Orthorhombic Ag2GaBSe4 from first principles

Ag2GaBSe4 was modelled from Ag2GaBSe4 (I-4) by rearranging the Ga and Ag atoms into a pattern of space group Aem2.

Structure relaxed by PBEsol in the program GPAW. Also run on that structure: the hybrid HSE06 (VASP). Relaxed separately: the machine-learned potential SevenNet-0.

Computing times, on virtual CPUs of a shared Intel Xeon server
Method | k-points | One run
PBEsol (GPAW) | 4×4×4 | 3 min on 4 CPUs
r2SCAN (VASP) | 4×4×4 | not given
TASK (VASP) | 4×4×4 | not given
HSE06 (VASP) | 3×3×2 | not given
SevenNet-0 | n/a | under 1 s on 1 CPU
One run is the wall time to compute the 16-atom cell from scratch, at fixed geometry with those k-points, plus any analysis of its bands, orbitals and charges, which differs between methods.

The crystal is orthorhombic (Aem2). Its primitive cell in POSCAR format:
Ag2GaBSe4
1.0
-2.8465 2.8465 5.2763
2.8465 -2.8465 5.2763
5.7664 5.7664 0
B Ga Ag Se
2 2 4 8
Direct
0.4994 0.9994 0.2337
0.9994 0.4994 0.7663
0.4908 0.4908 0
0.9908 0.9908 0
0.0032 0.0032 0.5
0.5032 0.5032 0.5
0.0032 0.5032 0.2762
0.5032 0.0032 0.7238
0.3838 0.8838 0.0211
0.8953 0.3953 0.5604
0.8231 0.9012 0.2417
0.3231 0.4012 0.7583
0.3953 0.8953 0.4396
0.8838 0.3838 0.9789
0.4012 0.3231 0.2417
0.9012 0.8231 0.7583

Ga has 4 Se at 2.41 to 2.52 Å; Ag has 4 Se at 2.56 to 2.73 Å; B has 4 Se at 2.01 to 2.12 Å.

Band gap (eV): PBEsol gives 0.07, HSE06 gives 0.97
Formation energy (eV/atom): PBEsol gives −0.203, SevenNet-0 gives −0.236
Volume per atom (Å³): PBEsol gives 21.65, SevenNet-0 gives 22.71
Bulk modulus (GPa): SevenNet-0 gives 54

The PBEsol gap is so narrow that the bands may be crossed or inverted.

At 0 K, SevenNet-0 finds no imaginary vibration in a supercell of 64 atoms. In PBEsol another ordering, of space group I-4, lies 32 meV/atom lower.